Relaxed structures: TiVO4

Films of TiVO4 with (100) faces were cut to different thicknesses. Each has the bulk's composition, and bare surfaces. The in-plane lattice was held at the bulk's, and all atoms relaxed.

The (100) surface of TiVO4 (P-421m), 4.6 Å film, spin-polarized, relaxed in PBEsol (VASP):
12
Lattice="4.5614 0 0 0 5.771 0 0 0 17.1042" pbc="T T F"
O 2.929 4.361 6.425
O 3.127 1.428 6.552
V 2.51 5.757 7.444
Ti 2.511 2.887 7.475
O 1.299 1.407 8.15
O 1.308 4.379 8.257
O 3.589 5.72 8.847
O 3.58 2.922 8.954
Ti 0.231 1.441 9.629
V 0.23 4.342 9.661
O 0.846 2.9 10.553
O 0.648 5.738 10.679

The (100) surface of TiVO4 (P-421m), 6.8 Å film, spin-polarized, relaxed in PBEsol (VASP):
18
Lattice="4.5614 0 0 0 5.771 0 0 0 19.3851" pbc="T T F"
O 2.862 1.399 6.464
O 2.875 4.362 6.461
V 2.409 5.758 7.4
Ti 2.305 2.884 7.53
O 1.217 1.388 8.213
O 1.219 4.367 8.217
O 3.578 2.9 8.829
O 3.547 5.752 8.773
Ti 0 1.427 9.693
V 0 4.393 9.693
O 0.983 2.9 10.556
O 1.014 5.752 10.613
O 3.344 1.388 11.173
O 3.342 4.367 11.168
Ti 2.256 2.884 11.855
V 2.152 5.758 11.985
O 1.699 1.399 12.921
O 1.687 4.362 12.924

The (100) surface of TiVO4 (P-421m), 9.1 Å film, spin-polarized, relaxed in PBEsol (VASP):
24
Lattice="4.5614 0 0 0 5.771 0 0 0 21.666" pbc="T T F"
O 2.902 4.396 6.438
O 2.963 1.402 6.475
V 2.482 0.003 7.417
Ti 2.387 2.892 7.509
O 1.274 1.399 8.177
O 1.288 4.373 8.224
O 3.618 5.75 8.747
O 3.652 2.898 8.784
Ti 0.155 1.458 9.733
V 0.07 4.377 9.664
O 1.003 2.904 10.558
O 1.012 5.76 10.577
O 3.284 1.424 11.108
O 3.293 4.339 11.089
Ti 2.435 2.871 11.933
V 2.35 5.723 12.002
O 1.372 1.43 12.882
O 1.338 4.349 12.919
O 3.569 5.726 13.442
O 3.555 2.929 13.489
Ti 0.106 1.436 14.157
V 0.201 4.325 14.249
O 0.682 2.926 15.191
O 0.621 5.703 15.228
